Relaxed structures: RhNiSi2

In RhNiSi2, one Ni atom in 8 was replaced by Co, Cu or Pt. All runs used one cell of 32 atoms, in which the atoms and the lattice relaxed.

RhNiSi2 (P4mm), relaxed in HSE03:
{"group": "P4mm", "cell": {"a": 3.172, "c": 4.899}, "sites": [["Ni", "1a", 0, 0, 0.9987], ["Rh", "1b", 0.5, 0.5, 0.6566], ["Si", "1a", 0, 0, 0.4695], ["Si", "1b", 0.5, 0.5, 0.1565]]}

Co substituting for Ni in RhNiSi2 (P4mm), 1 in 8, relaxed in r2SCAN:
{"group": "I4mm", "cell": {"a": 8.965, "c": 9.855}, "sites": [["Co", "2a", 0, 0, 0.5005], ["Ni", "2a", 0, 0, 0.0027], ["Ni", "4b", 0, 0.5, 0.0004], ["Ni", "8c", 0.2492, 0.2492, 0.4999], ["Rh", "8d", 0, 0.2481, 0.8292], ["Rh", "8d", 0, 0.2538, 0.3275], ["Si", "2a", 0, 0, 0.2374], ["Si", "2a", 0, 0, 0.7297], ["Si", "4b", 0, 0.5, 0.2321], ["Si", "8c", 0.2497, 0.2497, 0.2334], ["Si", "8d", 0, 0.2452, 0.5786], ["Si", "8d", 0, 0.2505, 0.0789]]}

Co substituting for Ni in RhNiSi2 (P4mm), 1 in 8, relaxed in PBEsol:
{"group": "I4mm", "cell": {"a": 8.941, "c": 9.84}, "sites": [["Co", "2a", 0, 0, 0.5], ["Ni", "2a", 0, 0, 0.0018], ["Ni", "4b", 0, 0.5, 0.4996], ["Ni", "8c", 0.2492, 0.2492, 0.4991], ["Rh", "8d", 0, 0.2483, 0.8298], ["Rh", "8d", 0, 0.2536, 0.3281], ["Si", "2a", 0, 0, 0.2379], ["Si", "2a", 0, 0, 0.7304], ["Si", "4b", 0, 0.5, 0.2325], ["Si", "8c", 0.2498, 0.2498, 0.2339], ["Si", "8d", 0, 0.2457, 0.5783], ["Si", "8d", 0, 0.2503, 0.0787]]}

Co substituting for Ni in RhNiSi2 (P4mm), 1 in 8, relaxed in HSE03:
{"group": "I4mm", "cell": {"a": 8.94, "c": 9.842}, "sites": [["Co", "2a", 0, 0, 0.5015], ["Ni", "2a", 0, 0, 0.0026], ["Ni", "4b", 0, 0.5, 0.0005], ["Ni", "8c", 0.2497, 0.2497, 0.4998], ["Rh", "8d", 0, 0.2481, 0.8289], ["Rh", "8d", 0, 0.253, 0.3273], ["Si", "2a", 0, 0, 0.2383], ["Si", "2a", 0, 0, 0.7301], ["Si", "4b", 0, 0.5, 0.233], ["Si", "8c", 0.2498, 0.2498, 0.2342], ["Si", "8d", 0, 0.244, 0.5779], ["Si", "8d", 0, 0.2506, 0.0785]]}

Co substituting for Ni in RhNiSi2 (P4mm), 1 in 8, relaxed in HSE06:
{"group": "I4mm", "cell": {"a": 8.932, "c": 9.835}, "sites": [["Co", "2a", 0, 0, 0.5013], ["Ni", "2a", 0, 0, 0.0027], ["Ni", "4b", 0, 0.5, 0.0004], ["Ni", "8c", 0.2496, 0.2496, 0.4997], ["Rh", "8d", 0, 0.2479, 0.829], ["Rh", "8d", 0, 0.2534, 0.3273], ["Si", "2a", 0, 0, 0.2385], ["Si", "2a", 0, 0, 0.73], ["Si", "4b", 0, 0.5, 0.2329], ["Si", "8c", 0.2497, 0.2497, 0.2342], ["Si", "8d", 0, 0.244, 0.5779], ["Si", "8d", 0, 0.2507, 0.0785]]}

Cu substituting for Ni in RhNiSi2 (P4mm), 1 in 8, relaxed in r2SCAN:
{"group": "I4mm", "cell": {"a": 9.019, "c": 9.798}, "sites": [["Cu", "2a", 0, 0, 0.4925], ["Ni", "2a", 0, 0, 0.9974], ["Ni", "4b", 0, 0.5, 0.4982], ["Ni", "8c", 0.2498, 0.2498, 0.5], ["Rh", "8d", 0, 0.2478, 0.3296], ["Rh", "8d", 0, 0.2498, 0.8283], ["Si", "2a", 0, 0, 0.2292], ["Si", "2a", 0, 0, 0.7364], ["Si", "4b", 0, 0.5, 0.2357], ["Si", "8c", 0.25, 0.25, 0.2342], ["Si", "8d", 0, 0.2493, 0.0785], ["Si", "8d", 0, 0.2583, 0.5799]]}

Cu substituting for Ni in RhNiSi2 (P4mm), 1 in 8, relaxed in PBEsol:
{"group": "I4mm", "cell": {"a": 8.991, "c": 9.789}, "sites": [["Cu", "2a", 0, 0, 0.4919], ["Ni", "2a", 0, 0, 0.9967], ["Ni", "4b", 0, 0.5, 0.4976], ["Ni", "8c", 0.2498, 0.2498, 0.4993], ["Rh", "8d", 0, 0.2477, 0.3301], ["Rh", "8d", 0, 0.2499, 0.8289], ["Si", "2a", 0, 0, 0.2294], ["Si", "2a", 0, 0, 0.7364], ["Si", "4b", 0, 0.5, 0.2361], ["Si", "8c", 0.25, 0.25, 0.2346], ["Si", "8d", 0, 0.2494, 0.0783], ["Si", "8d", 0, 0.2575, 0.5797]]}

Cu substituting for Ni in RhNiSi2 (P4mm), 1 in 8, relaxed in HSE03:
{"group": "I4mm", "cell": {"a": 9.009, "c": 9.773}, "sites": [["Cu", "2a", 0, 0, 0.491], ["Ni", "2a", 0, 0, 0.997], ["Ni", "4b", 0, 0.5, 0.4976], ["Ni", "8c", 0.2497, 0.2497, 0.4998], ["Rh", "8d", 0, 0.248, 0.3293], ["Rh", "8d", 0, 0.2497, 0.8282], ["Si", "2a", 0, 0, 0.2297], ["Si", "2a", 0, 0, 0.7375], ["Si", "4b", 0, 0.5, 0.237], ["Si", "8c", 0.2499, 0.2499, 0.2354], ["Si", "8d", 0, 0.2491, 0.0781], ["Si", "8d", 0, 0.2592, 0.5797]]}

Cu substituting for Ni in RhNiSi2 (P4mm), 1 in 8, relaxed in HSE06:
{"group": "I4mm", "cell": {"a": 9.001, "c": 9.764}, "sites": [["Cu", "2a", 0, 0, 0.4909], ["Ni", "2a", 0, 0, 0.9969], ["Ni", "4b", 0, 0.5, 0.4975], ["Ni", "8c", 0.2498, 0.2498, 0.4996], ["Rh", "8d", 0, 0.2479, 0.3293], ["Rh", "8d", 0, 0.2497, 0.8282], ["Si", "2a", 0, 0, 0.2297], ["Si", "2a", 0, 0, 0.7375], ["Si", "4b", 0, 0.5, 0.2371], ["Si", "8c", 0.2499, 0.2499, 0.2354], ["Si", "8d", 0, 0.2491, 0.0781], ["Si", "8d", 0, 0.2593, 0.5797]]}

Pt substituting for Ni in RhNiSi2 (P4mm), 1 in 8, relaxed in r2SCAN:
{"group": "I4mm", "cell": {"a": 9.057, "c": 9.833}, "sites": [["Ni", "2a", 0, 0, 0.0002], ["Ni", "4b", 0, 0.5, 0.4989], ["Ni", "8c", 0.2493, 0.2493, 0.9994], ["Pt", "2a", 0, 0, 0.4993], ["Rh", "8d", 0, 0.2528, 0.8288], ["Rh", "8d", 0, 0.2599, 0.3261], ["Si", "2a", 0, 0, 0.2353], ["Si", "2a", 0, 0, 0.7462], ["Si", "4b", 0, 0.5, 0.2312], ["Si", "8c", 0.2498, 0.2498, 0.2339], ["Si", "8d", 0, 0.2494, 0.0784], ["Si", "8d", 0, 0.2581, 0.5794]]}

Pt substituting for Ni in RhNiSi2 (P4mm), 1 in 8, relaxed in PBEsol:
{"group": "I4mm", "cell": {"a": 9.025, "c": 9.825}, "sites": [["Ni", "2a", 0, 0, 0.9994], ["Ni", "4b", 0, 0.5, 0.4984], ["Ni", "8c", 0.2494, 0.2494, 0.9987], ["Pt", "2a", 0, 0, 0.4982], ["Rh", "8d", 0, 0.2526, 0.8295], ["Rh", "8d", 0, 0.2592, 0.3266], ["Si", "2a", 0, 0, 0.2354], ["Si", "2a", 0, 0, 0.7458], ["Si", "4b", 0, 0.5, 0.2318], ["Si", "8c", 0.2499, 0.2499, 0.2342], ["Si", "8d", 0, 0.2494, 0.0782], ["Si", "8d", 0, 0.2577, 0.5794]]}

Pt substituting for Ni in RhNiSi2 (P4mm), 1 in 8, relaxed in HSE03:
{"group": "I4mm", "cell": {"a": 9.034, "c": 9.817}, "sites": [["Ni", "2a", 0, 0, 0], ["Ni", "4b", 0, 0.5, 0.4987], ["Ni", "8c", 0.2495, 0.2495, 0.9992], ["Pt", "2a", 0, 0, 0.4988], ["Rh", "8d", 0, 0.2523, 0.8288], ["Rh", "8d", 0, 0.2587, 0.3256], ["Si", "2a", 0, 0, 0.2355], ["Si", "2a", 0, 0, 0.7461], ["Si", "4b", 0, 0.5, 0.2329], ["Si", "8c", 0.2499, 0.2499, 0.7348], ["Si", "8d", 0, 0.2496, 0.0779], ["Si", "8d", 0, 0.2579, 0.5793]]}

Pt substituting for Ni in RhNiSi2 (P4mm), 1 in 8, relaxed in HSE06:
{"group": "I4mm", "cell": {"a": 9.026, "c": 9.808}, "sites": [["Ni", "2a", 0, 0, 0.9999], ["Ni", "4b", 0, 0.5, 0.4987], ["Ni", "8c", 0.2495, 0.2495, 0.9991], ["Pt", "2a", 0, 0, 0.4986], ["Rh", "8d", 0, 0.2526, 0.8289], ["Rh", "8d", 0, 0.2591, 0.3256], ["Si", "2a", 0, 0, 0.2356], ["Si", "2a", 0, 0, 0.7462], ["Si", "4b", 0, 0.5, 0.2327], ["Si", "8c", 0.2499, 0.2499, 0.7349], ["Si", "8d", 0, 0.2497, 0.0779], ["Si", "8d", 0, 0.2579, 0.5793]]}
